K2HfCu2S4 (C2/m)

K2HfCu2S4 was built from K2ThCu2S4 (C2/m) by replacing Th by Hf.

Method
VASP relaxed the cell in HSE06, with PBE PAW potentials (S, K_sv, Cu, Hf_pv), a 500 eV cutoff, Gaussian smearing of 0.02 eV, 25% exact exchange screened at 0.2 1/Å, and energies, forces and stresses corrected to twice the k-points along each axis by r2SCAN's change. That geometry also served for the hybrid r2SCANh (VASP). A copy was also relaxed with r2SCAN (VASP) and the machine-learned potential PET-OMat-S.

Computing times, on virtual CPUs of a shared Intel Xeon server
Method | k-points | One run
HSE06 (VASP) | 3×3×2 | 5.9 min on 16 CPUs
r2SCAN (VASP) | 7×7×4 | 3.2 min on 8 CPUs
r2SCANh (VASP) | 4×4×2 | 4.9 min on 16 CPUs
PET-OMat-S | n/a | under 1 s on 1 CPU
One run is the wall time to compute the 9-atom cell from scratch, at fixed geometry with those k-points, plus any analysis of its bands, orbitals and charges, which differs between methods. Semilocal runs correct the energies, forces and stresses of HSE06 (VASP) for a coarse k-mesh, and a single run's time leaves them out.

The formation energy's elemental references include the S8 molecule. r2SCANh is a global hybrid on r2SCAN. The HSE06 k-mesh is coarse, which can put its gap about 0.1 eV off.

Properties
Property | Method and value
Band gap (eV) | HSE06 gives 1.09, r2SCAN gives 0.29, r2SCANh gives 0.98
Formation energy (eV/atom) | HSE06 gives −1.233, r2SCAN gives −1.298, PET-OMat-S gives −1.104
Volume per atom (Å³) | HSE06 gives 20.75, r2SCAN gives 20.50, PET-OMat-S gives 20.85
Bulk modulus (GPa) | PET-OMat-S gives 44

In HSE06 the gap is direct; the valence edge is mainly S p and Cu d; the conduction edge is mainly Hf d. PBEsol in the program VASP disagrees on the band gap, giving 0.00 eV.

Stability
At 0 K, PET-OMat-S finds no imaginary vibration in a supercell of 18 atoms.

Structure
{"space_group": "C2/m (No. 12)", "abc_angstrom": [13.949, 3.795, 7.471], "angles": [90, 109.18, 90], "sites": [["S", "4i", 0.1919, 0, 0.1762], ["S", "4i", 0.4844, 0, 0.2241], ["K", "4i", 0.1374, 0, 0.565], ["Cu", "4i", 0.3198, 0, 0.0137], ["Hf", "2a", 0, 0, 0]]}

Hf has 6 S at 2.57 to 2.59 Å.